Crystal record: CsRbCd2SbBi (Pma2)

This crystal was derived from Rb2Cd2AsBi (P4mm) by replacing As by Sb, then making a 2 + 2 superlattice of Rb and Cs (110) planes.

How was it computed?
The geometry is from r2SCAN (VASP, 450 eV cutoff) under symmetry constraints. Values from PBEsol (VASP) and the machine-learned potential PET-OMat-S follow a separate relaxation.

Computing times, on virtual CPUs of a shared Intel Xeon server
Method | k-points | One run
r2SCAN (VASP) | 5×4×3 | 5.9 min on 16 CPUs
PBEsol (VASP) | 5×4×3 | 2.5 min on 16 CPUs
OFR2 (VASP) | 5×4×3 | 7.7 min on 16 CPUs
HSE06 (VASP) | 3×2×2 | 44 min on 16 CPUs
PET-OMat-S | n/a | under 1 s on 1 CPU
One run is the wall time to compute the 24-atom cell from scratch, at fixed geometry with those k-points, plus any analysis of its bands, orbitals and charges, which differs between methods.

In a related crystal, the density of states within 0.4 eV of E_F still moved on a denser k-mesh. The density of states is a broadened average over interpolated bands, and can be 20% or more from the value at the Fermi level itself. A review of the runs doubts the density of states, as the k-mesh, or the interpolation on it, may be too coarse.

Where are the atoms?
data_CsRbCd2SbBi
_symmetry_space_group_name_H-M 'Pma2'
_symmetry_Int_Tables_number 28
_cell_length_a 7.065
_cell_length_b 14.124
_cell_length_c 8.872
_cell_angle_alpha 90
_cell_angle_beta 90
_cell_angle_gamma 90
loop_
_atom_site_label
_atom_site_fract_x
_atom_site_fract_y
_atom_site_fract_z
Sb1 0.75 0.1272 0.8481
Sb2 0.25 0.3771 0.8554
Cs1 0.25 0.1254 0.0067
Rb1 0.25 0.6241 0.9941
Cs2 0.75 0.1253 0.3106
Rb2 0.25 0.3758 0.3234
Cd1 0 0 0.6634
Cd2 0 0.5 0.6637
Cd3 0.0001 0.2528 0.6637
Bi1 0.25 0.1272 0.4694
Bi2 0.25 0.6229 0.4624

What is known of its stability?
At 0 K, PET-OMat-S finds no imaginary vibration at the zone centre.

What does the calculation predict?
Method | Formation energy (eV/atom) | Volume per atom (Å³) | Bulk modulus (GPa) | Density of states within 0.4 eV of E_F (states/eV per atom)
r2SCAN | −0.475 | 36.89 | n/a | 0.12
PBEsol | −0.361 | 35.30 | n/a | 0.13
PET-OMat-S | −0.361 | 38.18 | 16 | n/a

It has no band gap in r2SCAN, and the states at the Fermi level are mainly Bi p and Sb p.